Relaxed structures from a DFT study of interstitial Cl in LiTaO3 (R3c)

They can include metastable forms and reference structures, such as a clean host or a free molecule. Learned potentials proposed many of the starting structures, and made any amorphous part.

A periodic cell (ClLi16O48Ta16, charge +1), relaxed in r2SCAN:
81
Lattice="5.1374 -8.8982 0 -5.1374 -8.8982 0 -5.1374 -2.9661 -9.201" pbc="T T T"
Li -2.61 -16.27 -9.107
Li -5.12 -11.826 -9.015
Li -2.611 -7.378 -9.043
Ta -5.176 -14.782 -8.446
Ta -2.586 -10.365 -8.431
Ta -7.745 -10.332 -8.429
Ta -5.185 -5.899 -8.441
O -4.251 -19.49 -7.502
O -4.169 -16.099 -7.473
O -6.809 -15.011 -7.488
O -1.681 -14.995 -7.461
O -4.503 -13.255 -7.484
O -6.716 -11.654 -7.49
O -1.604 -11.703 -7.483
O -4.231 -10.555 -7.478
O -7.089 -8.807 -7.464
O -1.962 -8.818 -7.467
O -4.175 -7.236 -7.5
O -4.513 -4.362 -7.528
Li -5.168 -8.866 -6.931
Li -0.032 -8.87 -6.901
Li -2.588 -4.43 -6.851
Li -2.593 -13.316 -6.833
Ta -2.601 -16.285 -6.155
Ta -5.154 -11.881 -6.156
Ta -0.043 -11.851 -6.185
Ta -2.609 -7.376 -6.153
O -3.287 -5.745 -5.363
O -0.662 -10.309 -5.257
O -3.589 -17.635 -5.206
O -3.267 -14.771 -5.163
O -1.03 -13.186 -5.21
O -6.206 -13.136 -5.224
O -3.524 -12.045 -5.16
O -5.858 -10.331 -5.191
O -3.621 -8.682 -5.17
O -6.106 -7.608 -5.167
O -0.962 -7.581 -5.177
O -3.534 -3.12 -5.174
Li -0.094 -14.822 -4.677
Li -2.555 -10.334 -4.552
Li -0.075 -5.875 -4.575
Li 2.492 -10.39 -4.527
Ta -2.565 -13.358 -3.86
Ta -5.227 -9.008 -3.935
Ta 0.016 -8.899 -3.913
Ta -2.705 -4.388 -3.889
O -1.596 -9.341 -2.983
Cl -2.9 -6.832 -2.974
O -1.332 -5.606 -3.028
O -1.658 -17.964 -2.859
O -1.587 -14.687 -2.883
O 0.819 -13.431 -2.853
O -4.167 -10.225 -2.885
O 1.041 -10.192 -2.923
O -4.586 -7.4 -2.853
O -1.983 -2.901 -2.911
O -4.169 -13.489 -2.823
O -1.91 -11.87 -2.85
O 0.525 -7.414 -2.795
Li -0.024 -11.751 -2.266
Li -0.089 -2.955 -2.257
Li 2.556 -7.421 -2.206
Li -1.657 -8.055 -1.736
Ta -2.607 -10.479 -1.573
Ta -0.082 -14.727 -1.47
Ta 2.525 -10.368 -1.538
Ta 0.077 -5.827 -1.513
O -1.03 -16.128 -0.575
O -3.606 -11.725 -0.566
O 1.524 -11.684 -0.583
O -0.942 -10.553 -0.581
O -3.083 -8.817 -0.648
O 1.898 -8.822 -0.579
O 1.693 -6.078 -0.573
O -0.702 -4.351 -0.586
O -0.943 -1.67 -0.604
O -0.754 -13.251 -0.535
O -0.951 -7.107 -0.469
O -3.636 -6.042 -0.426
Li -5.118 -8.874 -0.025

A periodic cell (ClLi16O48Ta16, atomic moments summing to 0.9 μB), relaxed in r2SCAN:
81
Lattice="5.1374 -8.8982 0 -5.1374 -8.8982 0 -5.1374 -2.9661 -9.201" pbc="T T T"
Li -5.095 -11.858 -9.106
Ta -5.187 -14.886 -8.472
Ta -7.71 -10.395 -8.476
Ta -2.53 -10.381 -8.466
Ta -5.163 -5.797 -8.515
Cl -4.346 -8.03 -7.947
O -4.505 -4.149 -7.721
O -1.667 -15.058 -7.57
O -4.197 -19.416 -7.469
O -4.166 -16.17 -7.493
O -6.798 -15.044 -7.452
O -4.507 -13.356 -7.491
O -6.695 -11.693 -7.477
O -1.587 -11.722 -7.485
O -4.179 -10.683 -7.501
O -7.108 -8.858 -7.501
O -1.841 -8.943 -7.407
Li -2.573 -13.361 -6.923
Li -2.62 -4.429 -6.945
Li 0.017 -8.89 -6.818
O -4.244 -6.27 -6.718
Li -5.474 -9.236 -6.577
Ta -2.586 -16.324 -6.198
Ta -5.102 -11.953 -6.16
Ta 0.006 -11.848 -6.21
Ta -2.557 -7.437 -6.151
O -3.572 -17.649 -5.207
O -3.197 -14.783 -5.223
O -0.95 -13.225 -5.245
O -3.441 -12.072 -5.203
O -5.768 -10.406 -5.163
O -0.629 -10.367 -5.188
O -3.589 -8.745 -5.18
O -6.1 -7.704 -5.208
O -0.899 -7.658 -5.207
O -3.476 -3.272 -5.243
O -6.079 -13.212 -5.143
O -2.97 -6.018 -4.878
Li -5.033 -6.014 -4.819
Li -2.56 -10.363 -4.61
Li -0.01 -5.978 -4.551
Li -2.558 -1.525 -4.551
Ta -2.513 -13.367 -3.923
Ta 0.011 -8.899 -3.883
Ta -5.145 -8.932 -3.835
Ta -2.562 -4.442 -3.837
O -1.656 -17.987 -2.889
O -1.554 -14.658 -2.871
O -4.113 -13.553 -2.873
O 0.949 -13.525 -2.851
O -4.139 -10.244 -2.871
O 1 -10.235 -2.904
O -1.648 -9.119 -2.916
O -4.489 -7.387 -2.899
O 0.623 -7.363 -2.939
O -1.902 -2.872 -2.916
O -1.911 -11.863 -2.849
O -1.511 -5.741 -2.825
Li -2.549 -7.397 -2.351
Li 2.539 -7.406 -2.261
Li -0.017 -3 -2.292
Li 0.016 -11.871 -2.241
Ta 0.042 -14.866 -1.584
Ta -2.543 -10.362 -1.582
Ta 2.532 -10.39 -1.571
Ta -0.013 -5.916 -1.58
Li -2.544 -13.349 -0.967
O 1.752 -6.235 -0.767
O -0.655 -4.292 -0.759
O -0.945 -16.169 -0.576
O -0.649 -13.316 -0.622
O -3.547 -11.69 -0.571
O 1.551 -11.71 -0.596
O -0.927 -10.584 -0.583
O 1.929 -8.873 -0.592
O -3.186 -8.823 -0.63
O -3.459 -6.133 -0.61
O -0.941 -1.64 -0.594
O -0.949 -7.225 -0.546
Li -5.11 -8.885 -0.004
Li -2.511 -4.416 -0.011

A periodic cell (ClLi16O48Ta16, atomic moments summing to 0.9 μB), relaxed in r2SCAN:
81
Lattice="5.1374 -8.8982 0 -5.1374 -8.8982 0 -5.1374 -2.9661 -9.201" pbc="T T T"
Li -2.562 -7.454 -9.166
Li -5.133 -3.002 -9.171
Ta -5.084 -14.856 -8.504
Ta -7.709 -10.419 -8.453
Ta -2.569 -10.381 -8.496
Ta -5.124 -5.933 -8.453
O -1.946 -8.846 -7.56
O -4.22 -19.476 -7.509
O -4.104 -16.176 -7.535
O -6.72 -15.045 -7.541
O -1.625 -15.018 -7.49
O -4.471 -13.318 -7.508
O -6.71 -11.739 -7.488
O -1.57 -11.72 -7.526
O -4.218 -10.602 -7.531
O -7.043 -8.875 -7.532
O -4.467 -4.358 -7.534
O -4.089 -7.226 -7.434
Li -2.56 -13.368 -6.869
Li -5.117 -8.888 -6.93
Li -0.022 -8.894 -6.873
Li -2.577 -4.495 -6.909
Ta -2.539 -16.353 -6.213
Ta -5.118 -11.87 -6.195
Ta -0.034 -11.876 -6.202
Ta -2.564 -7.39 -6.199
O -0.808 -7.706 -5.38
O -3.213 -5.766 -5.385
O -3.199 -14.802 -5.252
O -5.744 -10.315 -5.255
O -3.52 -17.663 -5.212
O -6.113 -13.177 -5.166
O -1.011 -13.201 -5.217
O -3.489 -12.077 -5.209
O -0.65 -10.357 -5.226
O -3.515 -8.694 -5.168
O -6.035 -7.629 -5.246
O -3.516 -3.119 -5.205
Li -5.072 -14.85 -4.91
Li -7.668 -10.36 -4.611
Li -5.087 -5.924 -4.614
Li -2.544 -10.363 -4.537
Ta -2.593 -13.398 -3.895
Ta -5.147 -8.918 -3.903
Ta 0.032 -8.931 -3.892
Ta -2.614 -4.302 -3.918
Cl -1.811 -6.548 -3.357
O -1.927 -2.673 -3.127
O 0.89 -13.574 -2.988
O -1.635 -17.94 -2.9
O -1.598 -14.694 -2.909
O -4.259 -13.609 -2.945
O -1.939 -11.883 -2.904
O -4.122 -10.208 -2.902
O 0.986 -10.248 -2.907
O -1.616 -9.208 -2.922
O -4.549 -7.374 -2.93
O 0.709 -7.45 -2.877
Li -5.17 -11.853 -2.364
Li -0.001 -11.88 -2.276
Li 2.568 -7.415 -2.249
O -1.7 -4.808 -2.105
Li -2.927 -7.779 -2.007
Ta -0.023 -14.851 -1.605
Ta -2.531 -10.474 -1.569
Ta 2.58 -10.371 -1.614
Ta 0.004 -5.963 -1.567
O 1.611 -11.734 -0.662
O -0.905 -1.779 -0.654
O -1.005 -16.171 -0.622
O -0.616 -13.3 -0.649
O -3.519 -11.739 -0.576
O -0.874 -10.604 -0.626
O -3.201 -8.932 -0.578
O 1.937 -8.876 -0.617
O -1.009 -7.282 -0.603
O -3.533 -6.239 -0.626
O 1.669 -6.176 -0.638
O -0.384 -4.527 -0.322
Li -2.486 -4.535 -0.201
Li 0.016 -8.906 0.001

A periodic cell (ClLi16O48Ta16, charge -1), relaxed in r2SCAN:
81
Lattice="5.1374 -8.8982 0 -5.1374 -8.8982 0 -5.1374 -2.9661 -9.201" pbc="T T T"
Li -7.646 -16.269 -9.123
Li -5.07 -11.831 -9.125
Ta -5.15 -14.808 -8.516
Ta -2.555 -10.376 -8.452
Ta -7.658 -10.338 -8.45
Ta -5.149 -5.851 -8.504
Li -5.224 -17.804 -7.624
O -4.122 -16.137 -7.523
O -6.767 -15.057 -7.532
O -1.628 -14.979 -7.452
O -4.475 -13.288 -7.515
O -6.696 -11.703 -7.496
O -4.233 -10.593 -7.536
O -7.012 -8.827 -7.45
O -4.509 -4.373 -7.461
O -4.127 -19.449 -7.417
O -1.593 -11.674 -7.424
O -2.045 -8.787 -7.411
O -4.201 -7.142 -7.446
Li -2.573 -13.299 -6.864
Li -2.555 -4.472 -6.877
Li -5.065 -8.898 -6.837
Ta -2.624 -16.294 -6.192
Ta -5.121 -11.867 -6.167
Ta 0.023 -11.777 -6.169
Ta -2.574 -7.413 -6.145
Li -5.139 -5.897 -5.537
O -3.17 -5.692 -5.409
O -3.677 -8.747 -5.297
O -3.594 -17.603 -5.199
O -3.217 -14.762 -5.184
O -0.97 -13.167 -5.205
O -6.11 -13.146 -5.175
O -3.469 -12.042 -5.205
O -5.762 -10.326 -5.235
O -0.691 -10.312 -5.171
O -6.115 -7.561 -5.133
O -0.99 -7.552 -5.094
O -3.511 -3.095 -5.124
Li -7.672 -10.35 -4.779
Li -2.622 -10.322 -4.59
Li -0.023 -5.878 -4.487
Ta -2.501 -13.315 -3.892
Ta 0.013 -8.891 -3.894
Ta -5.272 -8.894 -3.844
Ta -2.602 -4.454 -3.848
Cl -3.67 -7.151 -3.283
O -1.917 -18.293 -3.244
O -4.152 -13.505 -2.881
O -1.924 -11.773 -2.907
O -4.15 -10.171 -2.905
O -1.614 -9.119 -2.884
O 0.652 -7.364 -2.876
O -1.446 -5.688 -2.889
O -1.56 -14.565 -2.822
O 0.969 -13.459 -2.783
O 0.879 -10.229 -2.818
O -1.894 -3 -2.83
Li -2.486 -16.416 -2.448
Li 0.005 -2.952 -2.281
Li -0.041 -11.888 -2.209
O -0.559 -16.796 -2.131
Li -2.015 -7.499 -2.003
Ta 2.552 -10.395 -1.667
Ta 0.005 -14.909 -1.585
Ta -2.569 -10.356 -1.596
Ta 0.113 -5.849 -1.562
O 2.084 -8.76 -0.67
O -0.924 -1.647 -0.651
O -0.612 -13.276 -0.602
O -3.566 -11.665 -0.595
O 1.579 -11.658 -0.595
O -0.931 -10.554 -0.587
O -3.151 -8.8 -0.611
O -0.912 -7.194 -0.557
O 1.717 -6.066 -0.57
O -0.627 -4.367 -0.59
O -3.459 -6.111 -0.536
Li -5.186 -8.767 -0.423
O -0.819 -15.824 -0.055
Li -2.569 -4.41 -0.076

A periodic cell (ClLi16O48Ta16, charge -1), relaxed in r2SCAN:
81
Lattice="5.1374 -8.8982 0 -5.1374 -8.8982 0 -5.1374 -2.9661 -9.201" pbc="T T T"
Li -2.57 -7.402 -9.1
Ta -5.079 -14.797 -8.475
Ta -2.544 -10.388 -8.484
Ta -7.831 -10.417 -8.42
Ta -5.112 -5.935 -8.439
Cl -6.224 -8.68 -7.874
O -4.482 -19.804 -7.838
O -4.062 -16.062 -7.483
O -6.702 -15.001 -7.468
O -4.468 -13.263 -7.501
O -6.71 -11.679 -7.491
O -4.168 -10.614 -7.489
O -1.887 -8.859 -7.488
O -3.994 -7.197 -7.483
O -1.578 -14.984 -7.43
O -1.68 -11.731 -7.423
O -4.432 -4.501 -7.405
Li -5.039 -17.904 -7.038
Li -2.574 -13.404 -6.819
Li -2.544 -4.448 -6.799
O -3.129 -18.296 -6.715
Li -4.62 -9.02 -6.532
Ta -5.11 -11.858 -6.179
Ta -0.005 -11.885 -6.243
Ta -2.539 -16.411 -6.148
Ta -2.447 -7.364 -6.148
O -0.471 -10.26 -5.257
O -3.178 -14.767 -5.226
O -6.127 -13.151 -5.193
O -0.987 -13.165 -5.203
O -3.484 -12.051 -5.175
O -5.686 -10.279 -5.22
O -5.984 -7.606 -5.159
O -0.817 -7.575 -5.182
O -3.159 -5.865 -5.187
O -3.483 -3.154 -5.241
O -3.449 -8.699 -5.142
Li -7.734 -10.283 -5.006
Li -5.102 -5.895 -4.652
O -3.357 -17.314 -4.632
Li -5.078 -14.8 -4.503
Li -2.483 -10.362 -4.502
Ta -2.568 -13.361 -3.9
Ta -2.563 -4.383 -3.861
Ta -5.081 -8.86 -3.828
Ta 0.047 -8.895 -3.835
O -1.541 -14.671 -2.911
O -4.189 -13.593 -2.924
O 0.928 -13.514 -2.886
O -1.897 -11.825 -2.913
O -4.109 -10.232 -2.892
O -1.644 -9.13 -2.929
O -1.596 -5.701 -2.88
O -1.9 -2.877 -2.89
O -1.535 -17.974 -2.803
O 0.998 -10.211 -2.823
O -4.418 -7.352 -2.843
O 0.532 -7.325 -2.784
Li -2.637 -16.328 -2.63
Li 0.011 -11.828 -2.252
Li 0.039 -3.001 -2.25
Li -2.479 -7.432 -2.233
Ta -0.012 -14.803 -1.577
Ta -2.532 -10.398 -1.569
Ta 2.614 -10.342 -1.565
Ta -0.027 -5.928 -1.526
O -0.611 -4.22 -0.786
O -1.113 -7.287 -0.695
O -1.021 -16.116 -0.618
O -0.632 -13.275 -0.588
O -3.52 -11.688 -0.58
O 1.607 -11.684 -0.598
O -0.881 -10.563 -0.601
O -3.187 -8.862 -0.631
O 1.919 -8.829 -0.603
O -3.535 -6.086 -0.501
O 1.586 -6.094 -0.512
O -0.912 -1.625 -0.527
Li -5.109 -8.86 -0.192
Li -2.549 -4.372 -0.235
Li -0.023 -8.847 -0.008

A periodic cell (ClLi16O48Ta16, charge -1), relaxed in r2SCAN:
81
Lattice="5.1374 -8.8982 0 -5.1374 -8.8982 0 -5.1374 -2.9661 -9.201" pbc="T T T"
Li -0.02 -11.934 -9.133
Li -2.554 -7.474 -9.148
Ta -5.082 -14.857 -8.496
Ta -7.687 -10.433 -8.464
Ta -2.582 -10.36 -8.525
Ta -5.147 -5.973 -8.465
O -1.954 -8.835 -7.561
O -4.508 -4.389 -7.559
O -4.223 -19.492 -7.522
O -4.108 -16.18 -7.521
O -6.702 -15.024 -7.511
O -1.634 -15.025 -7.462
O -4.45 -13.312 -7.519
O -6.712 -11.757 -7.472
O -1.575 -11.707 -7.545
O -4.217 -10.593 -7.536
O -7.076 -8.947 -7.441
O -4.044 -7.174 -7.4
Li -5.114 -8.843 -7.056
Li -2.533 -13.355 -6.884
Li -0.034 -8.895 -6.874
Li -2.628 -4.491 -6.851
Ta -2.55 -16.361 -6.206
Ta -5.097 -11.873 -6.205
Ta -0.022 -11.875 -6.206
Ta -2.539 -7.384 -6.16
O -0.773 -7.723 -5.407
O -5.722 -10.314 -5.264
O -3.168 -5.766 -5.322
O -3.506 -3.181 -5.259
O -3.52 -17.666 -5.169
O -3.207 -14.815 -5.236
O -0.999 -13.223 -5.238
O -3.468 -12.077 -5.21
O -0.652 -10.375 -5.215
O -3.502 -8.693 -5.153
O -6.032 -7.621 -5.238
O -6.065 -13.167 -5.133
Li -5.074 -14.871 -4.866
Li -7.695 -10.41 -4.816
Li -5.065 -5.92 -4.637
Li -2.544 -10.371 -4.528
Ta -2.559 -13.407 -3.908
Ta -5.16 -8.909 -3.908
Ta -0.002 -8.906 -3.868
Ta -2.534 -4.314 -3.841
Cl -1.819 -6.571 -3.294
O -2.046 -2.519 -3.267
O -1.613 -17.876 -2.855
O -1.541 -14.691 -2.921
O -4.173 -13.657 -2.92
O 0.95 -13.542 -2.925
O -1.929 -11.894 -2.899
O -4.151 -10.226 -2.908
O -1.658 -9.246 -2.916
O -4.533 -7.373 -2.93
O 0.67 -7.445 -2.858
O 0.905 -10.215 -2.844
Li -0.144 -2.98 -2.469
Li -0.002 -11.87 -2.252
Li 2.523 -7.359 -2.235
O -1.431 -4.445 -2.14
Li -2.937 -7.817 -1.999
Ta 2.565 -10.361 -1.663
Ta 0.003 -14.854 -1.601
Ta -2.571 -10.505 -1.573
Ta -0.085 -5.892 -1.566
O 1.586 -11.71 -0.672
O 1.662 -6.167 -0.658
O -0.935 -1.859 -0.682
O -0.976 -16.158 -0.606
O -0.613 -13.314 -0.625
O -3.572 -11.809 -0.61
O -0.921 -10.625 -0.61
O -3.228 -8.964 -0.572
O 1.948 -8.865 -0.633
O -1.016 -7.318 -0.591
O -3.484 -6.222 -0.64
Li -2.461 -4.461 -0.404
Li 0.027 -8.921 -0.067
O -0.462 -4.733 -0.07

A periodic cell (ClLi16O48Ta16, atomic moments summing to 0.9 μB), relaxed in r2SCAN:
81
Lattice="5.1374 -8.8982 0 -5.1374 -8.8982 0 -5.1374 -2.9661 -9.201" pbc="T T T"
Li -5.118 -11.81 -9.156
Li -2.564 -7.361 -9.119
Ta -5.137 -14.772 -8.478
Ta -5.155 -5.85 -8.508
Ta -7.655 -10.358 -8.447
Ta -2.591 -10.378 -8.446
Li -5.198 -17.807 -7.704
O -4.169 -19.467 -7.476
O -4.123 -16.136 -7.527
O -6.758 -15.029 -7.506
O -4.454 -13.277 -7.491
O -6.691 -11.712 -7.499
O -4.256 -10.573 -7.499
O -7.025 -8.833 -7.47
O -4.166 -7.14 -7.479
O -4.509 -4.382 -7.458
O -1.617 -14.994 -7.448
O -1.606 -11.668 -7.43
O -2.001 -8.796 -7.436
Li -5.085 -8.851 -6.911
Li -2.542 -13.315 -6.832
Li -2.563 -4.446 -6.849
Ta -2.621 -16.309 -6.189
Ta -5.115 -11.877 -6.162
Ta 0.005 -11.777 -6.176
Ta -2.553 -7.426 -6.174
Li -5.134 -5.898 -5.554
O -3.663 -8.771 -5.34
O -3.187 -5.746 -5.342
O -3.575 -17.617 -5.185
O -3.209 -14.776 -5.183
O -6.128 -13.155 -5.184
O -0.987 -13.171 -5.216
O -3.483 -12.058 -5.178
O -5.82 -10.363 -5.193
O -0.683 -10.316 -5.171
O -6.09 -7.59 -5.163
O -3.512 -3.107 -5.156
O -0.989 -7.555 -5.095
Li -2.587 -19.255 -4.615
Li -2.604 -10.341 -4.589
Li -0.019 -5.883 -4.494
Ta -2.494 -13.341 -3.884
Ta -5.242 -8.963 -3.934
Ta 0.013 -8.883 -3.902
Ta -2.598 -4.413 -3.858
Cl -3.713 -7.165 -3.29
O -1.862 -18.154 -3.129
O -4.111 -10.201 -2.958
O -4.157 -13.522 -2.888
O -1.896 -11.818 -2.889
O 0.932 -10.218 -2.855
O -1.607 -9.14 -2.892
O 0.627 -7.355 -2.872
O -1.498 -5.678 -2.886
O -1.895 -2.931 -2.871
O -1.561 -14.648 -2.828
O 0.961 -13.425 -2.778
Li -2.549 -16.374 -2.438
Li -5.119 -11.841 -2.302
Li -0.01 -11.816 -2.234
O -5.364 -7.935 -2.149
Li -2.033 -7.526 -2.005
Ta -0.005 -14.788 -1.554
Ta -2.558 -10.375 -1.605
Ta 2.55 -10.379 -1.627
Ta 0.078 -5.838 -1.562
O 2.027 -8.762 -0.651
O -0.636 -13.269 -0.565
O -3.582 -11.668 -0.618
O 1.577 -11.659 -0.586
O -0.916 -10.569 -0.591
O -3.121 -8.816 -0.618
O -0.937 -7.192 -0.56
O -0.654 -4.348 -0.599
O -0.919 -1.611 -0.637
O -3.499 -6.115 -0.532
O 1.664 -6.059 -0.544
Li -5.106 -8.765 -0.302
O -0.925 -15.861 -0.187
Li 2.567 -13.321 -0.026

A periodic cell (ClLi38O114Ta38, charge -1), relaxed in r2SCAN:
191
Lattice="7.706 10.3812 4.6005 12.8434 -1.483 -4.6005 -5.1374 11.8642 -4.6005" pbc="T T T"
O 8.366 11.299 -7.837
O 8.35 8.792 -7.404
O 5.995 10.492 -7.443
Li 7.771 13.23 -7.05
Li 5.077 8.847 -6.857
Li 10.275 8.885 -6.838
O 9.699 12.846 -6.751
Ta 10.267 5.941 -6.172
Ta 7.682 10.341 -6.242
Ta 2.558 10.369 -6.194
Ta 10.261 14.734 -6.21
O 9.341 10.172 -5.268
O 7.18 11.946 -5.259
O 12.263 11.927 -5.255
O 12.193 3.012 -5.197
O 9.282 4.597 -5.225
O 6.785 5.733 -5.23
O 11.916 5.746 -5.221
O 4.476 7.454 -5.222
O 9.621 7.455 -5.207
O 6.671 9.047 -5.224
O 1.542 9.062 -5.227
O 11.823 9.063 -5.233
O -0.925 10.197 -5.218
O 4.191 10.173 -5.211
O 1.921 11.915 -5.24
O 4.157 13.497 -5.239
O 6.789 14.622 -5.198
O 11.917 14.618 -5.166
O 9.647 16.365 -5.211
O 11.857 17.973 -5.198
Li 10.224 11.961 -5.051
O 9.406 13.834 -4.689
Li 10.27 2.955 -4.554
Li 7.701 7.415 -4.566
Li 12.827 7.428 -4.566
Li -0.03 11.898 -4.598
Li 5.162 11.855 -4.569
Li 7.728 16.303 -4.565
Li 12.822 16.308 -4.606
Li 2.565 7.452 -4.548
Ta 10.252 -0.026 -3.862
Ta 7.72 4.451 -3.89
Ta 12.862 4.468 -3.894
Ta -0.022 8.889 -3.887
Ta 5.151 8.9 -3.885
Ta 10.256 8.934 -3.879
Ta 2.61 13.332 -3.919
Ta 7.705 13.333 -3.856
Ta 12.849 13.353 -3.866
Ta 10.252 17.772 -3.906
Ta 15.401 17.759 -3.864
Ta -2.696 13.305 -3.843
Cl -1.132 15.07 -3.309
Li 10.18 14.779 -3.084
O 5.781 1.546 -2.952
O 6.076 4.204 -2.977
O 8.584 -0.188 -2.935
O 10.933 1.511 -2.923
O 8.727 3.128 -2.925
O 3.534 3.169 -2.888
O 11.206 4.248 -2.921
O 3.177 5.961 -2.875
O 8.351 5.989 -2.928
O 13.482 6.021 -2.949
O 0.989 7.594 -2.915
O 6.131 7.571 -2.919
O 11.267 7.597 -2.933
O -1.672 8.701 -2.919
O 3.477 8.69 -2.935
O 8.61 8.715 -2.941
O 13.762 8.715 -2.922
O 0.64 10.414 -2.914
O 5.784 10.428 -2.924
O 10.916 10.424 -2.894
O 16.072 10.429 -2.925
O -1.575 12.042 -2.94
O 3.589 12.01 -2.934
O 13.861 12.008 -2.934
O 0.988 13.061 -2.927
O 6.021 13.143 -2.908
O 11.246 13.132 -2.865
O 16.337 13.142 -2.916
O 3.199 14.876 -2.923
O 13.5 14.869 -2.899
O 16.415 16.416 -2.938
O 6.125 16.5 -2.899
O 11.262 16.459 -2.926
O 1.094 16.565 -2.924
O 3.531 17.628 -2.905
O 8.62 17.588 -2.905
O 13.74 17.569 -2.928
O 10.892 19.328 -2.929
O 13.843 3.229 -2.849
O 8.655 12.007 -2.845
O 8.216 14.886 -2.787
Li 7.709 1.49 -2.294
Li 0.016 5.949 -2.271
Li 5.147 5.882 -2.306
Li 10.272 5.949 -2.287
Li 2.575 10.395 -2.272
Li 12.839 10.396 -2.271
Li 5.148 14.829 -2.268
Li 7.71 19.279 -2.264
Li 15.394 5.919 -2.233
Li 7.69 10.368 -2.238
Li 15.409 14.812 -2.25
Li 0.512 14.654 -2.031
Ta 5.133 2.938 -1.609
Ta -0.035 2.968 -1.586
Ta 10.312 2.975 -1.591
Ta 7.711 7.417 -1.574
Ta 12.841 7.428 -1.601
Ta 17.985 7.409 -1.579
Ta 2.585 7.451 -1.59
Ta 0.018 11.834 -1.595
Ta 5.134 11.881 -1.572
Ta 10.26 11.877 -1.59
Ta 15.413 11.856 -1.58
Ta 12.829 16.302 -1.58
Ta 2.624 16.361 -1.585
Ta 5.143 20.741 -1.586
Ta 7.708 16.324 -1.547
Li 2.578 4.464 -0.947
O 4.579 4.635 -0.825
O 1.928 0.036 -0.657
O 4.073 1.6 -0.743
O 1.605 2.766 -0.556
O 6.77 2.751 -0.615
O 9.637 4.492 -0.618
O 1.553 6.108 -0.646
O 6.739 6.13 -0.596
O 11.853 6.091 -0.636
O 9.373 7.225 -0.639
O 14.483 7.214 -0.632
O 4.204 7.261 -0.591
O 17.328 8.943 -0.624
O 1.908 8.963 -0.62
O 7.068 8.966 -0.633
O 12.193 8.954 -0.635
O 4.13 10.538 -0.621
O 9.282 10.543 -0.596
O 14.401 10.536 -0.63
O 19.497 10.541 -0.64
O 1.651 11.658 -0.619
O 6.775 11.663 -0.605
O 11.91 11.665 -0.611
O 17.046 11.655 -0.61
O 4.491 13.404 -0.611
O 9.597 13.379 -0.579
O 14.78 13.399 -0.641
O 1.635 15.023 -0.587
O 6.707 15.008 -0.562
O 11.874 14.989 -0.564
O 4.261 16.131 -0.619
O 1.911 17.844 -0.625
O 7.012 17.88 -0.614
O 4.131 19.436 -0.612
O 1.651 20.549 -0.608
O 9.327 16.181 -0.542
Li 7.681 4.46 0.042
Li 5.156 8.914 0.049
Li 10.279 8.908 0.032
Li 15.401 8.889 0.036
Li 7.683 13.343 0.029
Li 12.877 13.346 0.025
Li 2.579 13.351 0.064
Li 5.137 17.817 0.059
Ta 10.267 14.836 0.642
Ta 5.104 5.95 0.728
Ta 10.301 5.936 0.705
Ta 2.576 10.379 0.725
Ta 7.717 10.382 0.721
Ta 12.825 10.378 0.704
Ta 5.139 14.855 0.733
O 5.789 7.493 1.653
O 10.94 7.475 1.663
O 8.696 9.047 1.685
O 3.563 9.061 1.695
O 13.825 9.061 1.676
O 6.066 10.182 1.689
O 11.183 10.16 1.653
O 8.349 11.903 1.71
O 6.142 13.51 1.684
O 8.666 14.622 1.749
O 5.802 16.359 1.703
O 3.539 5.811 1.788
Li 7.695 7.427 2.323
Li 10.309 11.843 2.353
Li 5.136 11.859 2.357
Li 7.698 10.381 4.405
